Relaxed structures: PdPtGe

One point defect at a time was put into PdPtGe: He interstitial; O interstitial. The perfect cell has 24 atoms. Its lattice was held, and the atoms relaxed.

A neutral He interstitial in PdPtGe (P4/nmm), 24-atom cell, relaxed in r2SCAN:
{"group": "I-4m2", "cell": {"a": 7.72, "c": 12.792}, "sites": [["Ge", "8i", 0, 0.2398, 0.3701], ["Ge", "8i", 0, 0.2605, 0.8724], ["He", "2c", 0, 0.5, 0.25], ["Pd", "8i", 0, 0.1971, 0.1845], ["Pd", "8i", 0, 0.2615, 0.6817], ["Pt", "2a", 0, 0, 0], ["Pt", "2b", 0, 0, 0.5], ["Pt", "4f", 0, 0.5, 0.0148], ["Pt", "8g", 0.2499, 0.2499, 0]]}

A neutral He interstitial in PdPtGe (P4/nmm), 24-atom cell, relaxed in PBEsol:
{"group": "I-4m2", "cell": {"a": 7.656, "c": 12.75}, "sites": [["Ge", "8i", 0, 0.2392, 0.3672], ["Ge", "8i", 0, 0.2625, 0.8715], ["He", "2c", 0, 0.5, 0.25], ["Pd", "8i", 0, 0.199, 0.1817], ["Pd", "8i", 0, 0.2596, 0.6809], ["Pt", "2a", 0, 0, 0], ["Pt", "2b", 0, 0, 0.5], ["Pt", "4f", 0, 0.5, 0.017], ["Pt", "8g", 0.2498, 0.2498, 0.5]]}

A neutral O interstitial in PdPtGe (P4/nmm), 24-atom cell, relaxed in r2SCAN:
25
Lattice="0 7.72 0 -7.72 0 0 3.86 3.86 6.3958" pbc="T T T"
Pt -1.93 1.837 0.017
Pt -1.93 5.744 0.091
Pt -5.79 1.889 0.199
Pt -3.879 7.655 0.197
Pt 0.019 7.655 0.197
Ge -3.808 1.937 1.707
Ge -0.052 1.937 1.707
Ge -3.825 5.635 1.689
Ge -0.035 5.635 1.689
Pd -5.79 6.969 2.339
Pd -1.93 3.86 2.385
Pd -5.79 3.988 2.375
Pd -1.93 7.804 2.412
O 1.93 8.854 3.552
Pd -3.742 5.688 4.116
Pd -0.118 5.688 4.116
Pd -3.797 10.046 4.066
Pd -0.063 10.046 4.066
Ge 1.93 3.798 4.825
Ge -1.93 3.878 4.849
Ge 1.93 7.545 4.763
Ge -1.93 7.589 4.764
Pt -3.889 7.661 6.341
Pt 0.029 7.661 6.341
Pt -1.93 9.54 6.267

A neutral O interstitial in PdPtGe (P4/nmm), 24-atom cell, relaxed in PBEsol:
25
Lattice="0 7.6564 0 -7.6564 0 0 3.8282 3.8282 6.3751" pbc="T T T"
Pt -1.914 5.698 0.037
Pt -1.914 1.834 0.065
Pt -5.742 1.888 0.201
Pt -3.848 7.602 0.208
Pt 0.02 7.602 0.208
Ge -3.787 1.921 1.741
Ge -0.041 1.921 1.741
Ge -3.769 5.586 1.694
Ge -0.06 5.586 1.694
Pd -5.742 3.955 2.344
Pd -5.742 6.92 2.316
Pd -1.914 3.819 2.371
Pd -1.914 7.591 2.376
O 1.914 8.812 3.493
Pd -3.745 5.622 4.119
Pd -0.083 5.622 4.119
Pd -3.773 9.972 4.085
Pd -0.055 9.972 4.085
Ge -1.914 7.542 4.724
Ge 1.914 7.476 4.721
Ge 1.914 3.815 4.791
Ge -1.914 3.87 4.829
Pt -1.914 9.471 6.244
Pt -3.856 7.6 6.313
Pt 0.028 7.6 6.313
